Relaxed structures: ScTaS4

Biaxial strain was applied to ScTaS4 in the (100) plane. Positive strain is tensile. Indices refer to the conventional cell of the ordered crystal (P2/m). On the hexagonal axes of the simpler crystal in which Sc and Ta aren't told apart, (100) is of the type {0001}. The atoms and the rest of the lattice relaxed, so that the only stress is the imposed one.

ScTaS4 (P2/m), relaxed in rVV10 (our DFT code):
{"group": "P2/m", "cell": {"a": 5.754, "b": 3.572, "c": 6.27, "beta": 90.02}, "sites": [["S", "2m", 0.252, 0, 0.656], ["S", "2n", 0.2485, 0.5, 0.1828], ["Sc", "1a", 0, 0, 0], ["Ta", "1f", 0, 0.5, 0.5]]}

ScTaS4 (P2/m), relaxed in LDA (SIESTA):
{"group": "P2/m", "cell": {"a": 5.484, "b": 3.452, "c": 6.088, "beta": 90.08}, "sites": [["S", "2m", 0.264, 0, 0.3432], ["S", "2n", 0.261, 0.5, 0.8177], ["Sc", "1a", 0, 0, 0], ["Ta", "1f", 0, 0.5, 0.5]]}

ScTaS4 (P2/m), +0.8% biaxial strain in the (100) plane, relaxed in HSE06+D3 (VASP):
{"group": "P2/m", "cell": {"a": 5.896, "b": 3.559, "c": 6.248, "beta": 90.01}, "sites": [["S", "2m", 0.2406, 0, 0.3465], ["S", "2n", 0.2374, 0.5, 0.8148], ["Sc", "1a", 0, 0, 0], ["Ta", "1f", 0, 0.5, 0.5]]}

ScTaS4 (P2/m), +0.8% biaxial strain in the (100) plane, relaxed in rVV10 (our DFT code):
{"group": "P2/m", "cell": {"a": 5.731, "b": 3.601, "c": 6.32, "beta": 90.04}, "sites": [["S", "2m", 0.2511, 0, 0.6554], ["S", "2n", 0.2471, 0.5, 0.1833], ["Sc", "1a", 0, 0, 0], ["Ta", "1f", 0, 0.5, 0.5]]}

ScTaS4 (P2/m), +0.8% biaxial strain in the (100) plane, relaxed in r2SCAN+D3(BJ) (our DFT code):
{"group": "P2/m", "cell": {"a": 5.74, "b": 3.563, "c": 6.255, "beta": 90.0}, "sites": [["S", "2m", 0.2472, 0, 0.3456], ["S", "2n", 0.2441, 0.5, 0.816], ["Sc", "1a", 0, 0, 0], ["Ta", "1f", 0, 0.5, 0.5]]}

ScTaS4 (P2/m), +0.8% biaxial strain in the (100) plane, relaxed in LDA (SIESTA):
{"group": "P2/m", "cell": {"a": 5.468, "b": 3.479, "c": 6.136, "beta": 90.06}, "sites": [["S", "2m", 0.2628, 0, 0.3439], ["S", "2n", 0.2593, 0.5, 0.8172], ["Sc", "1a", 0, 0, 0], ["Ta", "1f", 0, 0.5, 0.5]]}

ScTaS4 (P2/m), +1.6% biaxial strain in the (100) plane, relaxed in HSE06+D3 (VASP):
{"group": "P2/m", "cell": {"a": 5.878, "b": 3.587, "c": 6.297, "beta": 90.01}, "sites": [["S", "2m", 0.2395, 0, 0.3472], ["S", "2n", 0.2358, 0.5, 0.8145], ["Sc", "1a", 0, 0, 0], ["Ta", "1f", 0, 0.5, 0.5]]}

ScTaS4 (P2/m), +1.6% biaxial strain in the (100) plane, relaxed in rVV10 (our DFT code):
{"group": "P2/m", "cell": {"a": 5.708, "b": 3.629, "c": 6.37, "beta": 90.06}, "sites": [["S", "2m", 0.2502, 0, 0.6548], ["S", "2n", 0.2457, 0.5, 0.1838], ["Sc", "1a", 0, 0, 0], ["Ta", "1f", 0, 0.5, 0.5]]}

ScTaS4 (P2/m), +1.6% biaxial strain in the (100) plane, relaxed in r2SCAN+D3(BJ) (our DFT code):
{"group": "P2/m", "cell": {"a": 5.721, "b": 3.592, "c": 6.305, "beta": 90.01}, "sites": [["S", "2m", 0.2462, 0, 0.6537], ["S", "2n", 0.2425, 0.5, 0.1845], ["Sc", "1a", 0, 0, 0], ["Ta", "1f", 0, 0.5, 0.5]]}

ScTaS4 (P2/m), +1.6% biaxial strain in the (100) plane, relaxed in LDA (SIESTA):
{"group": "P2/m", "cell": {"a": 5.454, "b": 3.507, "c": 6.185, "beta": 90.09}, "sites": [["S", "2m", 0.2614, 0, 0.3448], ["S", "2n", 0.2575, 0.5, 0.8168], ["Sc", "1a", 0, 0, 0], ["Ta", "1f", 0, 0.5, 0.5]]}

ScTaS4 (P2/m), +2.4% biaxial strain in the (100) plane, relaxed in HSE06+D3 (VASP):
{"group": "P2/m", "cell": {"a": 5.861, "b": 3.616, "c": 6.347, "beta": 90.02}, "sites": [["S", "2m", 0.2385, 0, 0.3479], ["S", "2n", 0.2341, 0.5, 0.8141], ["Sc", "1a", 0, 0, 0], ["Ta", "1f", 0, 0.5, 0.5]]}

ScTaS4 (P2/m), +2.4% biaxial strain in the (100) plane, relaxed in rVV10 (our DFT code):
{"group": "P2/m", "cell": {"a": 5.684, "b": 3.658, "c": 6.42, "beta": 90.08}, "sites": [["S", "2m", 0.2493, 0, 0.6542], ["S", "2n", 0.2442, 0.5, 0.1842], ["Sc", "1a", 0, 0, 0], ["Ta", "1f", 0, 0.5, 0.5]]}

ScTaS4 (P2/m), +2.4% biaxial strain in the (100) plane, relaxed in r2SCAN+D3(BJ) (our DFT code):
{"group": "P2/m", "cell": {"a": 5.701, "b": 3.62, "c": 6.354, "beta": 90.02}, "sites": [["S", "2m", 0.2452, 0, 0.6531], ["S", "2n", 0.2409, 0.5, 0.1849], ["Sc", "1a", 0, 0, 0], ["Ta", "1f", 0, 0.5, 0.5]]}

ScTaS4 (P2/m), +2.4% biaxial strain in the (100) plane, relaxed in LDA (SIESTA):
{"group": "P2/m", "cell": {"a": 5.436, "b": 3.534, "c": 6.234, "beta": 90.03}, "sites": [["S", "2m", 0.2603, 0, 0.3454], ["S", "2n", 0.2558, 0.5, 0.8162], ["Sc", "1a", 0, 0, 0], ["Ta", "1f", 0, 0.5, 0.5]]}

ScTaS4 (P2/m), +2.4% biaxial strain in the (100) plane, other dimensions held, relaxed in HSE06+D3 (VASP):
{"group": "P2/m", "cell": {"a": 5.912, "b": 3.616, "c": 6.347, "beta": 90.06}, "sites": [["S", "2m", 0.2365, 0, 0.3481], ["S", "2n", 0.2322, 0.5, 0.8142], ["Sc", "1a", 0, 0, 0], ["Ta", "1f", 0, 0.5, 0.5]]}

ScTaS4 (P2/m), +2.4% biaxial strain in the (100) plane, other dimensions held, relaxed in rVV10 (our DFT code):
{"group": "P2/m", "cell": {"a": 5.754, "b": 3.658, "c": 6.42, "beta": 90.02}, "sites": [["S", "2m", 0.2468, 0, 0.6539], ["S", "2n", 0.2416, 0.5, 0.1841], ["Sc", "1a", 0, 0, 0], ["Ta", "1f", 0, 0.5, 0.5]]}

ScTaS4 (P2/m), +2.4% biaxial strain in the (100) plane, other dimensions held, relaxed in r2SCAN+D3(BJ) (our DFT code):
{"group": "P2/m", "cell": {"a": 5.759, "b": 3.62, "c": 6.354, "beta": 90.02}, "sites": [["S", "2m", 0.2431, 0, 0.3471], ["S", "2n", 0.2388, 0.5, 0.8152], ["Sc", "1a", 0, 0, 0], ["Ta", "1f", 0, 0.5, 0.5]]}

ScTaS4 (P2/m), +2.4% biaxial strain in the (100) plane, other dimensions held, relaxed in LDA (SIESTA):
{"group": "P2/m", "cell": {"a": 5.484, "b": 3.534, "c": 6.234, "beta": 90.1}, "sites": [["S", "2m", 0.2583, 0, 0.3457], ["S", "2n", 0.2539, 0.5, 0.8164], ["Sc", "1a", 0, 0, 0], ["Ta", "1f", 0, 0.5, 0.5]]}
